Ba2Y2TeSe3H2 (Fmmm)

This crystal was modelled from BaYSe2F (P4/mmm) by replacing F by H, then replacing 25% of the Se by Te in an ordered pattern.

How was it computed?
We optimised the atoms and lattice with plane-wave HSE06 in VASP, keeping the symmetry. For comparison we relaxed it with r2SCAN (VASP).

Computing times, on virtual CPUs of a shared Intel Xeon server
Method | k-points | One run
HSE06 (VASP) | 2×2×2 | 7.9 min on 2 CPUs
r2SCAN (VASP) | 5×5×5 | 5.1 min on 2 CPUs
One run is the wall time to compute the 10-atom cell from scratch, at fixed geometry with those k-points, plus any analysis of its bands, orbitals and charges, which differs between methods. Semilocal runs correct the energies, forces and stresses of HSE06 (VASP) for a coarse k-mesh, and a single run's time leaves them out.

Spin-orbit coupling is left out of the properties listed below, though the crystal holds Te. The HSE06 k-mesh is coarse, which can put its gap about 0.05 eV off.

Where are the atoms?
{"space_group": "Fmmm (No. 69)", "abc_angstrom": [8.627, 11.144, 11.476], "angles": [90, 90, 90], "sites": [["H", "8d", 0.25, 0, 0.25], ["Te", "4a", 0, 0, 0], ["Se", "4b", 0, 0, 0.5], ["Se", "8c", 0, 0.25, 0.25], ["Y", "8i", 0, 0, 0.2592], ["Ba", "8e", 0.25, 0.25, 0]]}

What does the calculation predict?
Band gap (eV): HSE06 gives 1.98, r2SCAN gives 1.59
Formation energy (eV/atom): HSE06 gives −1.680, r2SCAN gives −1.736
Volume per atom (Å³): HSE06 gives 27.58, r2SCAN gives 27.78

In HSE06 the gap is indirect; the valence edge is mainly Te p and Se p; the conduction edge is mainly Y d. SG4 typically makes a semiconductor's gap 1.2 eV too narrow. SG4 in the program VASP disagrees on the band gap, giving 1.02 eV. PBEsol in the program VASP disagrees on the band gap, giving 1.04 eV. The hybrid DD-PBE0 in the program VASP has no result, as it needs a permittivity, and no sound one was reached.

What is known of its stability?
At 0 K, the machine-learned potential PET-OMAD-S finds no imaginary vibration in a supercell of 80 atoms. Its HSE06 energy of mixing from BaYSe2H and BaYTe2H in the P4/mmm structure is +13 meV/atom.